Monoclinic NbMoGe4 from first principles

NbMoGe4 was derived from VMoGe4 (C2/m) by replacing V by Nb.

How was it computed?
r2SCAN: meta-GGA DFT (our DFT code), gave the structure
HSE06: hybrid DFT (our DFT code), relaxed for itself

Computing times, on virtual CPUs of a shared AMD EPYC server
Method | k-points | One run
r2SCAN (our DFT code) | 13×13×6 | 1.9 min on 1 CPU
r2SCAN+SOC (our DFT code) | 13×13×6 | 96 s on 4 CPUs
HSE06 (our DFT code) | 11×11×5 | 56 s on 8 CPUs
One run is the wall time to compute the 6-atom cell from scratch, at fixed geometry with those k-points, plus any analysis of its bands, orbitals and charges, which differs between methods.

The plasma energy is the unscreened one, from the bands' slopes on the Fermi surface, which was sampled on a fine grid of its own, and not on the k-mesh. It is not the plasmon's energy, which is shifted by transitions between bands. Among metals that have been measured, Drude fits to optical data mostly come within 10% of such values for simple and noble metals. They are up to about 40% lower for transition metals and their compounds, and lower still for strongly correlated ones. The mean over directions is a root mean square. The resistivity is only the part that phonons cause in a perfect, ordered crystal, by the Boltzmann equation with harmonic phonons and no thermal expansion. In tests, half of 74 compounds measured 1.1 to 2 times r2SCAN's value, or 1.2 to 2.1 times PBEsol's, in part from their defects. A quarter measured more, carbides often several times as much, and a few about a third less than was computed. The mean over directions is the inverse of the mean conductivity, and is near a polycrystal's value. HSE06 tends to make a metal's bands too wide and its moments too large, so a GGA is often nearer to measurement.

Where are the atoms?
The crystal is monoclinic (C2/m). Its primitive cell in JSON:
{"lattice_angstrom": [[4.4988, -1.673, -0.0087], [4.4988, 1.673, -0.0087], [-2.4871, 0.0, 6.2392]], "species": ["Nb", "Ge", "Ge", "Ge", "Ge", "Mo"], "fractional": [[0.0, 0.0, 0.0], [0.3373, 0.3373, 0.1738], [0.6627, 0.6627, 0.8262], [0.338, 0.338, 0.6647], [0.662, 0.662, 0.3353], [0.0, 0.0, 0.5]]}

What is known of its stability?
At 0 K, r2SCAN finds no imaginary vibration in a supercell of 192 atoms, though the machine-learned potential SevenNet-0 finds it unstable, with imaginary vibration in a supercell of 48 atoms (down to 29i cm⁻¹).

What does the calculation predict?
Method | Formation energy (eV/atom) | Volume per atom (Å³) | Resistivity from phonons at 300 K (mean over directions), in μΩ cm | Drude plasma energy (mean over directions), in eV
r2SCAN | −0.172 | 15.64 | 20.3 | 4.03
HSE06 | −0.245 | 15.44 | n/a | n/a

It has no band gap in r2SCAN, and the states at the Fermi level are mainly Nb d and Mo d. It has none in HSE06 either. GAM in the program VASP disagrees on the formation energy, giving −0.429 eV/atom.